SnIn2S2Te2 (I-4m2)

This crystal was modelled from SnSb2S2Te2 (I-4m2; itself made from GeSb2Te4 by substitution) by replacing Sb by In.

PBE: plane-wave DFT (VASP), gave the structure
PET-MAD-S 1.6: machine-learned potential, relaxed for itself

Computing times, on virtual CPUs of a shared server
Method | k-points | One run
PBE (VASP) | 8×8×8 | 5.7 min on 1 CPU
PET-MAD-S 1.6 | n/a | 1.2 s on 1 CPU
One run is the wall time to compute the 7-atom cell from scratch, at fixed geometry with those k-points, plus any analysis of its bands, orbitals and charges, which differs between methods.

A machine-learned potential finds that this structure, once disturbed, distorts and gains at least 115 meV per atom. The density of states is a broadened average over interpolated bands, and can be 20% or more from the value at the Fermi level itself. In a related crystal, the density of states at E_F still moved on a denser k-mesh. The formation energy's elemental references include the S8 molecule.

The crystal is tetragonal, I-4m2 (No. 119), with a = 6.132 Å, c = 10.555 Å. Its sites are S 4e (0, 0, 0.2541); Sn 2a (0, 0, 0); In 2b (0, 0, 1/2), 2d (1/2, 0, 1/4); Te 4f (0, 1/2, 0.0198).

Property | PBE | PET-MAD-S 1.6
Formation energy (eV/atom) | −0.222 | −0.361
Volume per atom (Å³) | 28.35 | 27.87
Density of states at E_F (states/eV per atom) | 0.26 | n/a

It has no band gap in PBE.

At 0 K, PET-MAD-S 1.6 finds it unstable, with imaginary vibration at the zone centre (down to 139i cm⁻¹).